Relaxed structures: ZnTe

Films of ZnTe with (11-20) faces were cut to different thicknesses. Each has the bulk's composition, and bare surfaces. The in-plane lattice was held at the bulk's, and all atoms relaxed.

The (11-20) surface of ZnTe (P63mc), 4.3 Å film, relaxed in PBEsol (VASP):
8
Lattice="7.0468 0 0 0 7.4138 0 0 0 15.1402" pbc="T T F"
Te 4.536 1.187 6.282
Te 1.013 6.227 6.282
Zn 6.915 0.922 7.227
Zn 3.392 6.492 7.227
Zn 3.392 2.785 7.913
Zn 6.915 4.629 7.913
Te 1.013 2.52 8.858
Te 4.536 4.894 8.858

The (11-20) surface of ZnTe (P63mc), 6.4 Å film, relaxed in PBEsol (VASP):
12
Lattice="7.0468 0 0 0 7.4138 0 0 0 17.2805" pbc="T T F"
Te 4.451 1.367 6.334
Te 0.928 6.047 6.334
Zn 6.873 0.846 6.991
Zn 3.349 6.567 6.991
Zn 3.668 2.347 8.64
Te 0.991 2.503 8.64
Te 4.514 4.911 8.64
Zn 0.144 5.066 8.64
Zn 6.873 0.846 10.29
Zn 3.349 6.567 10.29
Te 4.451 1.367 10.946
Te 0.928 6.047 10.946

The (11-20) surface of ZnTe (P63mc), 8.6 Å film, relaxed in PBEsol (VASP):
16
Lattice="7.0468 0 0 0 7.4138 0 0 0 19.4207" pbc="T T F"
Te 4.435 1.335 6.308
Te 0.912 6.079 6.308
Zn 6.832 0.837 7.062
Zn 3.308 6.577 7.062
Zn 3.623 2.41 8.537
Zn 0.1 5.003 8.537
Te 0.965 2.489 8.676
Te 4.489 4.924 8.676
Te 4.489 1.217 10.745
Te 0.965 6.196 10.745
Zn 0.1 1.297 10.884
Zn 3.623 6.117 10.884
Zn 3.308 2.87 12.359
Zn 6.832 4.544 12.359
Te 0.912 2.372 13.113
Te 4.435 5.041 13.113
